Computed properties of BaCaMg4Bi4 (Cmme)

This crystal was built from BaMg2Sb2 (I4/mmm) by making a 2 + 2 superlattice of Ba and Ca (110) planes (on the ordered crystal's own axes), then replacing Sb by Bi.

The geometry is from HSE06 (VASP, 520 eV cutoff) under symmetry constraints. Values from r2SCAN (VASP) and the machine-learned potential PET-MAD-S 1.6 follow a separate relaxation.

Computing times, on virtual CPUs of a shared Intel Xeon server
Method | k-points | One run
HSE06 (VASP) | 2×2×1 | 13 min on 16 CPUs
r2SCAN (VASP) | 5×5×3 | 5.5 min on 16 CPUs
mBEEF (VASP) | 5×5×3 | 5.2 min on 12 CPUs
PET-MAD-S 1.6 | n/a | under 1 s on 1 CPU
One run is the wall time to compute the 20-atom cell from scratch, at fixed geometry with those k-points, plus any analysis of its bands, orbitals and charges, which differs between methods. Semilocal runs correct the energies, forces and stresses of HSE06 (VASP) for a coarse k-mesh, and a single run's time leaves them out.

Spin-orbit coupling is left out of the properties listed below, though the crystal holds Bi. The HSE06 k-mesh is coarse, which can put its gap about 0.1 eV off.

The crystal is orthorhombic (Cmme). Its primitive cell in POSCAR format:
BaCaMg4Bi4
1.0
6.4592 0 0
-3.2296 7.4572 0
0 0 12.8852
Mg Bi Ca Ba
8 8 2 2
Direct
0.5 0.5 0.125
0.5 0.5 0.625
0 0.5 0.3715
0 0.5 0.8785
0 0.5 0.125
0 0.5 0.625
0.5 0.5 0.3715
0.5 0.5 0.8785
0.3776 0.7551 0.0048
0.3735 0.747 0.4956
0.8776 0.7551 0.2452
0.8735 0.747 0.7544
0.6224 0.2449 0.0048
0.6265 0.253 0.4956
0.1224 0.2449 0.2452
0.1265 0.253 0.7544
0 0 0.0088
0.5 0 0.2412
0 0 0.496
0.5 0 0.754

Band gap (eV): HSE06 gives 0.40, r2SCAN gives 0.43
Formation energy (eV/atom): HSE06 gives −0.633, r2SCAN gives −0.651, PET-MAD-S 1.6 gives −0.669
Volume per atom (Å³): HSE06 gives 31.03, r2SCAN gives 31.15, PET-MAD-S 1.6 gives 31.07
Bulk modulus (GPa): PET-MAD-S 1.6 gives 36

Local-orbital LDA in the program SIESTA disagrees on the band gap, giving 0.00 eV. PBEsol in the program VASP disagrees on the band gap, giving 0.00 eV.

At 0 K, PET-MAD-S 1.6 finds a vibration that is very soft or unstable.